Relaxed structures: AlBN2

In AlBN2, every Al atom was replaced by Sc or In. Each began in the structure of AlBN2, and the atoms and the lattice relaxed within its symmetry.

AlBN2 (Cm), unstable to distortion according to a learned potential, relaxed in PBE+D3(BJ):
{"group": "Cm", "cell": {"a": 18.144, "b": 2.545, "c": 5.209, "beta": 97.73}, "sites": [["Al", "2a", 0.2981, 0.5, 0.4873], ["Al", "2a", 0.3058, 0, 0.0249], ["Al", "2a", 0.434, 0.5, 0.7273], ["B", "2a", 0.0545, 0.5, 0.0204], ["B", "2a", 0.1361, 0, 0.3674], ["B", "2a", 0.195, 0, 0.6486], ["N", "2a", 0.0263, 0, 0.9136], ["N", "2a", 0.1116, 0.5, 0.2483], ["N", "2a", 0.2265, 0.5, 0.7651], ["N", "2a", 0.3588, 0, 0.7148], ["N", "2a", 0.4142, 0, 0.2198], ["N", "2a", 0.4391, 0.5, 0.3623]]}

ScBN2 (Cm), unstable to distortion according to a learned potential, relaxed in PBE+D3(BJ):
{"group": "Cm", "cell": {"a": 13.253, "b": 2.672, "c": 7.065, "beta": 105.16}, "sites": [["B", "2a", 0.2983, 0.5, 0.3379], ["B", "2a", 0.369, 0.5, 0.5657], ["B", "2a", 0.4439, 0, 0.8756], ["N", "2a", 0.0844, 0.5, 0.3638], ["N", "2a", 0.1423, 0, 0.7953], ["N", "2a", 0.2147, 0.5, 0.8144], ["N", "2a", 0.2655, 0, 0.2345], ["N", "2a", 0.3924, 0, 0.6693], ["N", "2a", 0.4764, 0.5, 0.9763], ["Sc", "2a", 0.141, 0.5, 0.0514], ["Sc", "2a", 0.1981, 0, 0.5376], ["Sc", "2a", 0.474, 0.5, 0.2781]]}

ScBN2 (Cm), held on the lattice of AlBN2, relaxed in PBE+D3(BJ):
{"group": "Cm", "cell": {"a": 18.088, "b": 2.548, "c": 5.202, "beta": 97.26}, "sites": [["B", "2a", 0.0669, 0.5, 0.9397], ["B", "2a", 0.1523, 0, 0.2468], ["B", "2a", 0.1964, 0, 0.5291], ["N", "2a", 0.0323, 0, 0.8953], ["N", "2a", 0.1409, 0.5, 0.1045], ["N", "2a", 0.2123, 0.5, 0.6646], ["N", "2a", 0.3489, 0, 0.8311], ["N", "2a", 0.4038, 0, 0.3323], ["N", "2a", 0.4451, 0.5, 0.4548], ["Sc", "2a", 0.2478, 0, 0.9675], ["Sc", "2a", 0.3258, 0.5, 0.5239], ["Sc", "2a", 0.4275, 0.5, 0.0105]]}
